VTa3C3Si (R3m)

VTa3C3Si was derived from ZrTa3C3Si (R3m; itself made from TaC by substitution) by replacing Zr by V.

r2SCAN: meta-GGA DFT (our DFT code), gave the structure
HSE06: hybrid DFT (our DFT code), at the r2SCAN geometry
MACE-MPA-0: machine-learned potential, relaxed for itself

Computing times, on virtual CPUs of a shared AMD EPYC server
Method | k-points | One run
r2SCAN (our DFT code) | 14×14×14 | 2.9 min on 1 CPU
r2SCAN (VASP) | 14×14×14 | not given
r2SCAN (our DFT code, second run) | 14×14×14 | 96 s on 1 CPU
HSE06 (our DFT code) | 11×11×11 | 47 s on 16 CPUs
MACE-MPA-0 | n/a | under 1 s on 1 CPU
One run is the wall time to compute the 8-atom cell from scratch, at fixed geometry with those k-points, plus any analysis of its bands, orbitals and charges, which differs between methods.

A machine-learned potential finds that this structure, once disturbed, distorts and gains at least 47 meV per atom. The formation energy's elemental references include diamond-cubic C. HSE06 tends to make a metal's bands too wide and its moments too large, so a GGA is often nearer to measurement. The density of states is a broadened average over interpolated bands, and can be 20% or more from the value at the Fermi level itself.

data_VTa3C3Si
_symmetry_space_group_name_H-M 'R3m'
_symmetry_Int_Tables_number 160
_cell_length_a 3.076
_cell_length_b 3.076
_cell_length_c 35.192
_cell_angle_alpha 90
_cell_angle_beta 90
_cell_angle_gamma 120
loop_
_atom_site_label
_atom_site_fract_x
_atom_site_fract_y
_atom_site_fract_z
C1 0 0 0.6131
C2 0 0 0.8721
C3 0 0 0.1381
Si1 0 0 0.3763
V1 0 0 0.5047
Ta1 0 0 0.9814
Ta2 0 0 0.2427
Ta3 0 0 0.7715

Property | Method and value
Formation energy (eV/atom) | r2SCAN gives −0.529, MACE-MPA-0 gives −0.455
Volume per atom (Å³) | r2SCAN gives 12.01, MACE-MPA-0 gives 12.06
Bulk modulus (GPa) | MACE-MPA-0 gives 209
Density of states at E_F (states/eV per atom) | r2SCAN gives 0.52, HSE06 gives 0.42

It has no band gap in r2SCAN, and the states at the Fermi level are mainly Ta d and V d. It has none in HSE06 either.

At 0 K, MACE-MPA-0 finds it unstable, with imaginary vibration in a supercell of 32 atoms (down to 193i cm⁻¹).